Monoclinic Al7N2P3As2 from first principles

This crystal was modelled from In7N2P3As2 (Cm; itself made from InP by substitution) by replacing In by Al.

Method
The geometry is from PBEsol (VASP, 520 eV cutoff) under symmetry constraints. Single-point runs followed with the hybrid PBEsol0 (VASP). Values from the machine-learned potential SevenNet-0 follow a separate relaxation.

Computing times, on virtual CPUs of a shared server
Method | k-points | One run
PBEsol (VASP) | 8×8×3 | 3.9 min on 4 CPUs
PBEsol0 (VASP) | 4×4×2 | 22 min on 12 CPUs
SevenNet-0 | n/a | under 1 s on 1 CPU
One run is the wall time to compute the 14-atom cell from scratch, at fixed geometry with those k-points, plus any analysis of its bands, orbitals and charges, which differs between methods.

The formation energy's elemental references include orthorhombic P.

Properties
Method | Band gap (eV) | Formation energy (eV/atom) | Volume per atom (Å³) | Bulk modulus (GPa)
PBEsol | 0.80 | −0.603 | 17.46 | n/a
PBEsol0 | 2.24 | n/a | n/a | n/a
SevenNet-0 | n/a | −0.612 | 17.77 | 96

In PBEsol the gap is nearly direct; the valence edge is mainly As p. The tight-binding model GFN1-xTB disagrees on the bulk modulus, giving 70 GPa.

Stability
At 0 K, SevenNet-0 finds no imaginary vibration in a supercell of 56 atoms.

Structure
The crystal is monoclinic (Cm). Its primitive cell in POSCAR format:
Al7N2P3As2
1.0
-0.4781 6.0607 -1.8443
-0.4781 6.0607 1.8443
10.9256 0.0828 0
N P As Al
2 3 2 7
Direct
0.1136 0.1136 0.1673
0.805 0.805 0.0482
0.9671 0.9671 0.6072
0.6838 0.6838 0.4441
0.2446 0.2446 0.7645
0.4039 0.4039 0.2833
0.526 0.526 0.9267
0.9728 0.9728 0.0523
0.5977 0.5977 0.2412
0.1509 0.1509 0.5668
0.7235 0.7235 0.8923
0.2614 0.2614 0.1139
0.8706 0.8706 0.4161
0.4292 0.4292 0.7262